Computed properties of CoTc3 (Imm2)

This crystal was built from Tc (P63/mmc) by replacing 25% of the Tc by Co in an ordered pattern.

Method
We optimised the atoms and lattice with plane-wave PBE in VASP, keeping the symmetry. For comparison we relaxed it with the machine-learned potential MACE-MPA-0.

Computing times, on virtual CPUs of a shared server
Method | k-points | One run
PBE (VASP) | 14×14×14 | 3.6 min on 2 CPUs
MACE-MPA-0 | n/a | under 1 s on 1 CPU
One run is the wall time to compute the 4-atom cell from scratch, at fixed geometry with those k-points, plus any analysis of its bands, orbitals and charges, which differs between methods.

The properties listed below are for a state with no moment on Co. The plasma energy is the unscreened one, from the bands' slopes on the Fermi surface, which was sampled on a fine grid of its own, and not on the k-mesh. It is not the plasmon's energy, which is shifted by transitions between bands. Among metals that have been measured, Drude fits to optical data mostly come within 10% of such values for simple and noble metals. They are up to about 40% lower for transition metals and their compounds, and lower still for strongly correlated ones. The mean over directions is a root mean square. The product ρλ of resistivity and mean free path follows from the Fermi surface alone, which was sampled on a fine grid of its own, and not on the k-mesh. It assumes one mean free path λ for all electrons, and gives neither ρ nor λ by itself. The smaller it is, the less resistivity a thin film's or wire's surfaces add. As a guide to real films it is rough: among metals that have been measured, fits to resistivity against thickness match it for some, and are larger for most, at times tenfold. The mean over directions is a harmonic one.

Structure
data_CoTc3
_symmetry_space_group_name_H-M 'Imm2'
_symmetry_Int_Tables_number 44
_cell_length_a 2.691
_cell_length_b 8.553
_cell_length_c 4.666
_cell_angle_alpha 90
_cell_angle_beta 90
_cell_angle_gamma 90
loop_
_atom_site_label
_atom_site_fract_x
_atom_site_fract_y
_atom_site_fract_z
Co1 0.5 0 0.1649
Tc1 0 0 0.6697
Tc2 0 0.245 0.3327

Properties
Property | Method and value
Formation energy (eV/atom) | PBE gives 0.028, MACE-MPA-0 gives 0.032
Volume per atom (Å³) | PBE gives 13.42, MACE-MPA-0 gives 13.54
Drude plasma energy (mean over directions), in eV | PBE gives 5.93
Resistivity times mean free path, ρλ (mean over directions), in 10⁻¹⁶ Ω m² | PBE gives 6.09

It has no band gap in PBE, and the states at the Fermi level are mainly Tc d and Co d.

Stability
At 0 K, MACE-MPA-0 finds no imaginary vibration in a supercell of 64 atoms. In PBE it is unstable against its elements.